Ba2Ag3GaAl4 (P-4m2)

The starting structure is a calculated one from the Alexandria database (agm004529942).

r2SCAN: meta-GGA DFT (our DFT code), gave the structure
PBEsol: plane-wave DFT (our DFT code), relaxed for itself
SevenNet-0: machine-learned potential, relaxed for itself
HSE06: hybrid DFT (our DFT code), relaxed for itself

Computing times, on virtual CPUs of a shared AMD EPYC server
Method | k-points | One run
r2SCAN (our DFT code) | 8×8×3 | 81 s on 1 CPU
r2SCAN (VASP) | 8×8×3 | not given
PBEsol (our DFT code) | 8×8×3 | 48 s on 1 CPU
r2SCAN+D3(BJ)+SOC (our DFT code) | 8×8×3 | 94 s on 2 CPUs
OFR2 (VASP) | 8×8×3 | not given
HSE06 (our DFT code) | 8×8×3 | 1.7 min on 8 CPUs
HISS (our DFT code) | 8×8×3 | 63 s on 8 CPUs
SevenNet-0 | n/a | under 1 s on 1 CPU
One run is the wall time to compute the 10-atom cell from scratch, at fixed geometry with those k-points, plus any analysis of its bands, orbitals and charges, which differs between methods.

HSE06 tends to make a metal's bands too wide and its moments too large, so a GGA is often nearer to measurement. The density of states is a broadened average over interpolated bands, and can be 20% or more from the value at the Fermi level itself.

Formation energy (eV/atom): r2SCAN gives −0.264, PBEsol gives −0.273, SevenNet-0 gives −0.290, HSE06 gives −0.246
Bulk modulus (GPa): PBEsol gives 60, HSE06 gives 52
Density of states within 0.4 eV of E_F (states/eV per atom): r2SCAN gives 0.53, PBEsol gives 0.57, HSE06 gives 0.48
Shear modulus (GPa): HSE06 gives 24

At 0 K, PBEsol finds no imaginary vibration at the zone centre, though local-orbital rev-vdW-DF2 in the program CP2K finds it unstable, with imaginary vibration at the zone centre (down to 109i cm⁻¹).

The crystal is tetragonal, P-4m2 (No. 115), with a = 4.585 Å, c = 11.166 Å. Its sites are Al 1c (1/2, 1/2, 1/2), 1d (0, 0, 1/2), 2g (1/2, 0, 0.1251); Ga 1b (1/2, 1/2, 0); Ag 1a (0, 0, 0), 2g (1/2, 0, 0.3737); Ba 2g (0, 1/2, 0.2471).